Relaxed structures: MgZnAl4O8

One point defect at a time was put into MgZnAl4O8: O vacancy (next to 3 Al and 1 Zn); O vacancy (next to 3 Al and 1 Mg); Al vacancy. The perfect cell has 28 atoms. Its lattice was held, and the atoms relaxed.

A neutral O vacancy (next to 3 Al and 1 Zn) in MgZnAl4O8 (F-43m), 28-atom cell, relaxed in PBEsol (VASP):
27
Lattice="4.0508 0 4.0508 4.0508 0 -4.0508 0 8.1015 0" pbc="T T T"
Mg 4.032 4.041 -4.032
O 3.165 7.184 -3.165
O 4.958 0.915 -3.129
Al 3.041 1.004 -3.041
O 2.915 2.915 -2.915
Zn 2.041 6.06 -2.041
Zn 5.804 2.268 -1.753
O 2.914 1.109 -1.127
O 1.111 2.933 -1.111
Al 5.112 5.083 -1.061
O 5.185 6.972 -1.134
Al 0.996 1.021 -0.996
Al 2.996 2.995 -1.008
O 7.18 0.915 -0.907
O 3.213 4.896 -0.945
O 0.913 7.198 -0.913
Mg 4.058 0.017 -0.007
O 4.996 4.896 0.837
O 3.183 3.127 0.867
Al 3.061 5.048 0.99
Al 1.042 7.106 1.007
O 5.178 1.109 1.136
Al 5.059 2.995 1.055
O 1.153 5.173 1.089
O 2.955 6.958 1.096
O 2.962 5.173 2.898
Al 3.044 7.106 3.009

A neutral O vacancy (next to 3 Al and 1 Mg) in MgZnAl4O8 (F-43m), 28-atom cell, relaxed in PBEsol (VASP):
27
Lattice="4.0508 0 4.0508 4.0508 0 -4.0508 0 8.1015 0" pbc="T T T"
O 2.94 2.941 -2.934
Zn 2.026 6.068 -2.024
O 2.923 1.118 -1.128
O 1.117 2.941 -1.11
O 5.162 6.957 -1.144
Al 3.03 3.026 -1.021
Al 5.074 5.052 -1.021
O 4.945 3.141 -0.896
O 3.149 4.942 -0.902
Mg 4.047 8.097 -0.004
Mg 0.11 4.157 0.11
O 0.896 0.89 0.896
O 3.155 3.141 0.894
O 4.945 4.951 0.894
O 7.187 7.202 0.888
Al 7.082 1.03 1.01
Al 5.077 3.039 1.026
Al 3.03 5.052 1.023
Al 1.005 7.072 1.005
O 5.171 1.128 1.12
O 2.907 6.957 1.111
Zn 2.023 2.032 2.023
O 2.927 5.162 2.927
Al 5.061 1.03 3.032
Al 3.025 7.079 3.025
O 3.143 0.891 3.143
O 4.939 7.202 3.136

A neutral Al vacancy in MgZnAl4O8 (F-43m), 28-atom cell, spin-polarized, relaxed in PBEsol (VASP):
27
Lattice="4.0508 0 4.0508 4.0508 0 -4.0508 0 8.1015 0" pbc="T T T"
O 2.925 2.943 -2.92
Zn 2.048 6.051 -2.003
O 2.91 1.118 -1.141
O 1.131 2.943 -1.126
Al 3.03 3.029 -1.021
Al 5.101 5.072 -1.007
O 4.943 3.134 -0.898
O 3.166 4.956 -0.885
O 5.236 6.928 -0.931
Mg 4.04 0.034 -0.01
Mg 0.022 4.051 0.022
O 0.829 1.063 0.829
O 6.992 7.251 0.836
O 3.153 3.134 0.892
O 4.972 4.911 0.922
Al 7.066 1.024 1.001
Al 5.073 3.036 1.022
O 5.154 1.171 1.103
Al 3.043 5.072 1.05
O 1.199 5.02 1.199
O 3.12 6.928 1.185
Zn 1.999 2.001 1.999
O 4.887 7.251 2.941
Al 5.051 1.024 3.015
O 2.962 5.148 2.962
Al 3.026 7.068 3.026
O 3.122 0.926 3.122
